Relaxed structures: YRhPdZn

Films of YRhPdZn with (110) faces were cut to different thicknesses. Each has the bulk's composition, and bare surfaces. The in-plane lattice was held at the bulk's, and all atoms relaxed.

YRhPdZn (F-43m), relaxed in PBEsol:
{"group": "F-43m", "cell": {"a": 6.421}, "sites": [["Pd", "4d", 0.25, 0.25, 0.75], ["Rh", "4c", 0.25, 0.25, 0.25], ["Y", "4a", 0, 0, 0], ["Zn", "4b", 0, 0, 0.5]]}

YRhPdZn (F-43m), relaxed in r2SCAN+D3(BJ)-ATM:
{"group": "F-43m", "cell": {"a": 6.453}, "sites": [["Pd", "4d", 0.25, 0.25, 0.75], ["Rh", "4c", 0.25, 0.25, 0.25], ["Y", "4a", 0, 0, 0], ["Zn", "4b", 0, 0, 0.5]]}

The (110) surface of YRhPdZn (F-43m), 4.5 Å film, relaxed in r2SCAN:
8
Lattice="6.4745 0 0 0 4.5782 0 0 0 15.2708" pbc="T T F"
Y 3.286 2.289 6.211
Pd 1.388 0 6.646
Zn 6.436 2.289 6.68
Rh 5.076 0 6.818
Rh 1.839 2.289 8.453
Zn 3.199 0 8.591
Pd 4.625 2.289 8.625
Y 0.048 0 9.06

The (110) surface of YRhPdZn (F-43m), 4.5 Å film, relaxed in PBEsol:
8
Lattice="6.4211 0 0 0 4.5404 0 0 0 15.2708" pbc="T T F"
Y 3.257 2.27 6.21
Pd 1.38 0 6.665
Zn 6.384 2.27 6.666
Rh 5.031 0 6.825
Rh 1.821 2.27 8.446
Zn 3.173 0 8.605
Pd 4.591 2.27 8.606
Y 0.046 0 9.061

The (110) surface of YRhPdZn (F-43m), 4.5 Å film, relaxed in r2SCAN+D3(BJ)-ATM:
8
Lattice="6.4529 0 0 0 4.5629 0 0 0 15.2708" pbc="T T F"
Y 3.275 2.281 6.205
Pd 1.386 0 6.647
Zn 6.415 2.281 6.676
Rh 5.056 0 6.816
Rh 1.829 2.281 8.455
Zn 3.189 0 8.595
Pd 4.613 2.281 8.624
Y 0.049 0 9.065

The (110) surface of YRhPdZn (F-43m), 6.8 Å film, relaxed in r2SCAN:
12
Lattice="6.4745 0 0 0 4.5782 0 0 0 17.5415" pbc="T T F"
Y 3.276 2.289 6.315
Pd 1.544 0 6.601
Zn 6.459 2.289 6.572
Rh 4.912 0 6.656
Y 0 0 8.771
Zn 3.243 0 8.771
Rh 1.755 2.289 8.771
Pd 4.706 2.289 8.771
Pd 1.544 0 10.94
Rh 4.912 0 10.885
Zn 6.459 2.289 10.969
Y 3.276 2.289 11.227

The (110) surface of YRhPdZn (F-43m), 6.8 Å film, relaxed in PBEsol:
12
Lattice="6.4211 0 0 0 4.5404 0 0 0 17.5415" pbc="T T F"
Y 3.248 2.27 6.318
Pd 1.537 0 6.619
Zn 6.408 2.27 6.594
Rh 4.863 0 6.675
Y 0.003 0 8.771
Zn 3.211 0 8.771
Rh 1.75 2.27 8.771
Pd 4.661 2.27 8.771
Pd 1.537 0 10.922
Rh 4.863 0 10.867
Zn 6.408 2.27 10.948
Y 3.248 2.27 11.224

The (110) surface of YRhPdZn (F-43m), 6.8 Å film, relaxed in r2SCAN+D3(BJ)-ATM:
12
Lattice="6.4529 0 0 0 4.5629 0 0 0 17.5415" pbc="T T F"
Y 3.265 2.281 6.308
Pd 1.541 0 6.606
Zn 6.439 2.281 6.579
Rh 4.893 0 6.66
Y 0 0 8.771
Zn 3.23 0 8.771
Rh 1.749 2.281 8.771
Pd 4.687 2.281 8.771
Pd 1.541 0 10.935
Rh 4.893 0 10.882
Zn 6.439 2.281 10.962
Y 3.265 2.281 11.233

The (110) surface of YRhPdZn (F-43m), 9.1 Å film, relaxed in r2SCAN:
16
Lattice="6.4745 0 0 0 4.5782 0 0 0 19.8123" pbc="T T F"
Y 3.293 2.289 6.055
Zn 6.457 2.289 6.42
Pd 1.385 0 6.521
Rh 5.053 0 6.612
Rh 1.788 2.289 8.35
Zn 3.197 0 8.446
Pd 4.731 2.289 8.445
Y 6.47 0 8.983
Y 3.233 2.289 10.829
Pd 1.494 0 11.367
Zn 6.434 2.289 11.366
Rh 5.025 0 11.462
Rh 1.816 2.289 13.2
Pd 4.622 2.289 13.291
Zn 3.22 0 13.392
Y 0.055 0 13.757

The (110) surface of YRhPdZn (F-43m), 9.1 Å film, relaxed in PBEsol:
16
Lattice="6.4211 0 0 0 4.5404 0 0 0 19.8123" pbc="T T F"
Y 3.262 2.27 6.1
Zn 6.405 2.27 6.442
Pd 1.39 0 6.57
Rh 4.999 0 6.651
Rh 1.759 2.27 8.394
Zn 3.176 0 8.52
Pd 4.699 2.27 8.476
Y 6.416 0 8.985
Y 3.205 2.27 10.827
Pd 1.488 0 11.336
Zn 6.387 2.27 11.292
Rh 4.97 0 11.418
Rh 1.788 2.27 13.161
Pd 4.601 2.27 13.242
Zn 3.194 0 13.371
Y 0.051 0 13.712

The (110) surface of YRhPdZn (F-43m), 9.1 Å film, relaxed in r2SCAN+D3(BJ)-ATM:
16
Lattice="6.4529 0 0 0 4.5629 0 0 0 19.8123" pbc="T T F"
Y 3.281 2.281 6.073
Zn 6.436 2.281 6.432
Pd 1.39 0 6.538
Rh 5.027 0 6.625
Rh 1.771 2.281 8.378
Zn 3.189 0 8.48
Pd 4.723 2.281 8.468
Y 6.448 0 8.982
Y 3.222 2.281 10.83
Pd 1.496 0 11.344
Zn 6.415 2.281 11.333
Rh 4.998 0 11.434
Rh 1.801 2.281 13.187
Pd 4.617 2.281 13.274
Zn 3.21 0 13.381
Y 0.054 0 13.739

The (110) surface of YRhPdZn (F-43m), 11.4 Å film, relaxed in r2SCAN:
20
Lattice="6.4745 0 0 0 4.5782 0 0 0 22.083" pbc="T T F"
Y 3.284 2.289 6.237
Zn 6.462 2.289 6.512
Pd 1.481 0 6.571
Rh 4.975 0 6.643
Zn 3.235 0 8.64
Rh 1.722 2.289 8.615
Pd 4.752 2.289 8.676
Y 0.001 0 8.837
Pd 1.687 0 11.042
Rh 4.815 0 11.042
Y 3.225 2.289 11.042
Zn 6.433 2.289 11.042
Y 0.001 0 13.246
Zn 3.235 0 13.443
Pd 4.752 2.289 13.407
Rh 1.722 2.289 13.468
Rh 4.975 0 15.44
Pd 1.481 0 15.512
Zn 6.462 2.289 15.571
Y 3.284 2.289 15.846

The (110) surface of YRhPdZn (F-43m), 11.4 Å film, relaxed in PBEsol:
20
Lattice="6.4211 0 0 0 4.5404 0 0 0 22.083" pbc="T T F"
Y 3.254 2.27 6.264
Zn 6.409 2.27 6.542
Pd 1.475 0 6.612
Rh 4.927 0 6.679
Rh 1.71 2.27 8.639
Zn 3.206 0 8.675
Pd 4.711 2.27 8.69
Y 0 0 8.856
Pd 1.671 0 11.042
Rh 4.771 0 11.042
Y 3.202 2.27 11.042
Zn 6.391 2.27 11.042
Y 0 0 13.227
Zn 3.206 0 13.408
Rh 1.71 2.27 13.444
Pd 4.711 2.27 13.393
Rh 4.927 0 15.404
Pd 1.475 0 15.471
Zn 6.409 2.27 15.541
Y 3.254 2.27 15.819

The (110) surface of YRhPdZn (F-43m), 11.4 Å film, relaxed in r2SCAN+D3(BJ)-ATM:
20
Lattice="6.4529 0 0 0 4.5629 0 0 0 22.083" pbc="T T F"
Y 3.273 2.281 6.241
Zn 6.441 2.281 6.522
Pd 1.479 0 6.584
Rh 4.955 0 6.654
Rh 1.713 2.281 8.629
Zn 3.224 0 8.652
Pd 4.737 2.281 8.684
Y 0 0 8.844
Pd 1.68 0 11.042
Rh 4.798 0 11.042
Y 3.216 2.281 11.042
Zn 6.417 2.281 11.042
Y 0 0 13.239
Zn 3.224 0 13.431
Pd 4.737 2.281 13.399
Rh 1.713 2.281 13.455
Rh 4.955 0 15.429
Pd 1.479 0 15.499
Zn 6.441 2.281 15.561
Y 3.273 2.281 15.842
